Relaxed structures: HfTi2N3

The amount of C in HfTi2N3 was varied, by putting it in place of one N atom (site 2 of 4) in cells of 24 and 12 atoms. In each cell the atoms and the lattice relaxed.

HfTi2N3 (P2/m), relaxed in PBE:
{"group": "P2/m", "cell": {"a": 5.349, "b": 3.091, "c": 7.55, "beta": 90.09}, "sites": [["Hf", "2m", 0.3299, 0, 0.6699], ["N", "1c", 0, 0, 0.5], ["N", "1h", 0.5, 0.5, 0.5], ["N", "2m", 0.3288, 0, 0.1626], ["N", "2n", 0.1618, 0.5, 0.8404], ["Ti", "1a", 0, 0, 0], ["Ti", "1e", 0.5, 0.5, 0], ["Ti", "2n", 0.1649, 0.5, 0.324]]}

C substituting for N (site 2 of 4) in HfTi2N3 (P2/m), 8.33% C, relaxed in PBE:
{"group": "C2/m", "cell": {"a": 10.708, "b": 6.205, "c": 9.25, "beta": 125.23}, "sites": [["C", "2c", 0, 0, 0.5], ["Hf", "8j", 0.1703, 0.2502, 0.6701], ["N", "2d", 0, 0.5, 0.5], ["N", "4f", 0.25, 0.25, 0.5], ["N", "4i", 0.1589, 0, 0.1579], ["N", "4i", 0.1599, 0.5, 0.1595], ["N", "8j", 0.0834, 0.2506, 0.8383], ["Ti", "4g", 0, 0.2509, 0], ["Ti", "4i", 0.0781, 0, 0.3298], ["Ti", "4i", 0.079, 0.5, 0.3229], ["Ti", "4i", 0.25, 0.5, 0.0019]]}

C substituting for N (site 2 of 4) in HfTi2N3 (P2/m), 16.7% C, relaxed in PBE:
12
Lattice="0 -3.1075 0 -5.36 0 -0.0128 -0.018 0 -7.5748" pbc="T T T"
N -4.528 -1.554 -6.39
N -1.775 0 -6.36
Ti -0.948 -1.554 -5.082
Hf -3.61 0 -5.088
C -2.689 -1.554 -3.794
N -0.009 0 -3.787
Ti -4.43 -1.554 -2.506
Hf -1.768 0 -2.5
N -0.85 -1.554 -1.197
N -3.603 0 -1.227
Ti -2.68 -1.554 -0.006
Ti 0 0 0
